Cubic ScGe2TaO6 from first principles

The starting structure is that of ScPb2TaO6 (Fm-3m), with Pb replaced by Ge.

The geometry is from LDA (GPAW, 800 eV cutoff) under symmetry constraints. Single-point runs followed with mBJ (VASP). Values from the machine-learned potential MACE-MPA-0 follow a separate relaxation.

Computing times, on virtual CPUs of a shared server
Method | k-points | One run
LDA (GPAW) | 6×6×6 | 2.7 min on 2 CPUs
mBJ (VASP) | 6×6×6 | not given
MACE-MPA-0 | n/a | under 1 s on 1 CPU
One run is the wall time to compute the 10-atom cell from scratch, at fixed geometry with those k-points, plus any analysis of its bands, orbitals and charges, which differs between methods.

A machine-learned potential finds that this structure, once disturbed, distorts and gains at least 298 meV per atom.

The crystal is cubic (Fm-3m). Its primitive cell in JSON:
{"lattice_angstrom": [[0.0, 3.9452, 3.9452], [3.9452, 0.0, 3.9452], [3.9452, 3.9452, 0.0]], "species": ["O", "O", "O", "O", "O", "O", "Sc", "Ge", "Ge", "Ta"], "fractional": [[0.2541, 0.2541, 0.7459], [0.7459, 0.7459, 0.2541], [0.7459, 0.2541, 0.7459], [0.2541, 0.7459, 0.2541], [0.2541, 0.7459, 0.7459], [0.7459, 0.2541, 0.2541], [0.0, 0.0, 0.0], [0.25, 0.25, 0.25], [0.75, 0.75, 0.75], [0.5, 0.5, 0.5]]}

Sc has 6 O at 2.01 Å; Ta has 6 O at 1.94 Å.

At 0 K, MACE-MPA-0 finds it unstable, with imaginary vibration at the zone centre (down to 251i cm⁻¹).

Property | Method and value
Band gap (eV) | LDA gives 1.69, mBJ gives 2.79
Formation energy (eV/atom) | LDA gives −2.296, MACE-MPA-0 gives −2.125
Volume per atom (Å³) | LDA gives 12.28, MACE-MPA-0 gives 13.26
Harmonic-mean electron mass (m_e) | LDA gives 0.277, mBJ gives 0.346

In LDA the gap is nearly direct; the valence edge is mainly O p; the conduction edge is mainly Ge p.